Relaxed structures: TiWN

A uniaxial stress strained TiWN along [0001]. Positive strain is tensile. The atoms and the rest of the lattice relaxed, so that the only stress is the imposed one.

TiWN (P3m1), -3% uniaxial strain along [0001], relaxed in PBE (VASP):
{"group": "P3m1", "cell": {"a": 3.035, "c": 4.566}, "sites": [["N", "1a", 0, 0, 0.0066], ["Ti", "1b", "1/3", "2/3", 0.2485], ["W", "1c", "2/3", "1/3", 0.7448]]}

TiWN (P3m1), -1.5% uniaxial strain along [0001], relaxed in PBE (VASP):
{"group": "P3m1", "cell": {"a": 3.02, "c": 4.636}, "sites": [["N", "1a", 0, 0, 0.0067], ["Ti", "1b", "1/3", "2/3", 0.249], ["W", "1c", "2/3", "1/3", 0.7443]]}

TiWN (P3m1), +1.5% uniaxial strain along [0001], relaxed in PBE (VASP):
{"group": "P3m1", "cell": {"a": 2.993, "c": 4.777}, "sites": [["N", "1a", 0, 0, 0.0068], ["Ti", "1b", "1/3", "2/3", 0.2496], ["W", "1c", "2/3", "1/3", 0.7436]]}

TiWN (P3m1), +3% uniaxial strain along [0001], relaxed in PBE (VASP):
{"group": "P3m1", "cell": {"a": 2.979, "c": 4.848}, "sites": [["N", "1a", 0, 0, 0.0067], ["Ti", "1b", "1/3", "2/3", 0.2502], ["W", "1c", "2/3", "1/3", 0.7431]]}

TiWN (P3m1), +3% uniaxial strain along [0001], other dimensions held, relaxed in PBE (VASP):
{"group": "P3m1", "cell": {"a": 3.006, "c": 4.848}, "sites": [["N", "1a", 0, 0, 0.0064], ["Ti", "1b", "1/3", "2/3", 0.2487], ["W", "1c", "2/3", "1/3", 0.745]]}
